Monoclinic KCoSn3O8 from first principles

The starting structure is that of KMnSn3O8 (Pc), with Mn replaced by Co.

Method
VASP relaxed the atoms and the lattice in PBE+U, with PBE PAW potentials (O, K_sv, Co, Sn_d), a 520 eV cutoff, Gaussian smearing of 0.05 eV, U = 3.32 eV on Co d and 3×7×2 k-points along the computed cell's own vectors. r2SCAN was run once at that geometry, with no U, from the same starting spins. The spins are collinear and spin–orbit coupling is left out, so no moment has an orbital part. An atom's moment is the part within a sphere round it, so the atoms' moments needn't add up to the cell's.

Computing times, on virtual CPUs of a shared server
Method | k-points | Work | Runs | Total CPU time
PBE+U (VASP) | 3×7×2 | 1 cell of 26 atoms, relaxed | 19 | 14 h
r2SCAN (VASP) | 3×7×2 | 1 cell of 26 atoms, fixed geometry | 1 | 2.1 h
A total includes any relaxation, mostly from another method's geometry, and further runs for band edges, spin states, other properties or references, whose cells and meshes can differ.

The PBE+U formation energy is against the pure elements, each relaxed by the same method but with no U on Co. It includes the fitted corrections of Wang et al. (2021) that the Materials Project uses: −0.687 eV for each O and −1.638 eV for each Co. In a test on known compounds, such values lay typically 0.05 eV per atom from measured enthalpies, and over 0.18 in one case of ten. It doesn't show whether the crystal is stable against other compounds.

Structure
The crystal is monoclinic (Cm). Its 26-atom cell in POSCAR format:
KCoSn3O8
1.0
10.5707 0 -0.1477
0 3.1758 0
-10.5412 0 10.3559
O K Co Sn
16 2 2 6
Direct
0.6499 0.25 0.6827
0.6499 0.75 0.1827
0.36 0.25 0.3192
0.36 0.75 0.8192
0.2945 0.75 0.4537
0.2945 0.25 0.9537
0.698 0.75 0.5566
0.698 0.25 0.0566
0.0173 0.75 0.1845
0.0173 0.25 0.6845
0.9444 0.75 0.7943
0.9444 0.25 0.2943
0.6606 0.25 0.361
0.6606 0.75 0.861
0.3675 0.25 0.6558
0.3675 0.75 0.1558
0.996 0.25 0.9841
0.996 0.75 0.4841
0.8184 0.75 0.1716
0.8184 0.25 0.6716
0.1638 0.25 0.3195
0.1638 0.75 0.8195
0.5031 0.75 0.6553
0.5031 0.25 0.1553
0.5264 0.75 0.3617
0.5264 0.25 0.8617

Spin moments in μB, in the same order of atoms:
PBE+U: 0.00 0.00 0.00 0.00 0.00 0.00 0.00 0.00 0.00 0.00 0.00 0.00 0.00 0.00 0.00 0.00 0.00 0.00 0.00 0.00 0.00 0.00 0.00 0.00 0.00 0.00
r2SCAN: 0.00 0.00 0.00 0.00 0.00 0.00 0.00 0.00 0.00 0.00 0.00 0.00 0.00 0.00 0.00 0.00 0.00 0.00 0.00 0.00 0.00 0.00 0.00 0.00 0.00 0.00

Results
Net spin moment of the 26-atom cell: PBE+U gives 0.00 μB, r2SCAN gives 0.01 μB
Formation energy: PBE+U gives −1.920 eV/atom
Volume: PBE+U gives 13.18 Å³ per atom

In PBE+U the state given has no atom with a moment of 0.1 μB or more, and a gap at the computed k-points. Its spins started with sizes of 0.6 μB on Co. The crystal was first relaxed from a start with parallel spins, and one other pattern of signs was then tried at that geometry. That ended with much the same moments as the first. An order that wasn't tried may lie lower. The same was done from high starting moments on Co, which ended 6 meV per atom higher, with up to 3.1 μB on Co. The relaxation kept the symmetry of the atoms and their starting spins. Any distortions of under 0.02 Å were then averaged out. The crystal started in the space group Pc and ended in Cm.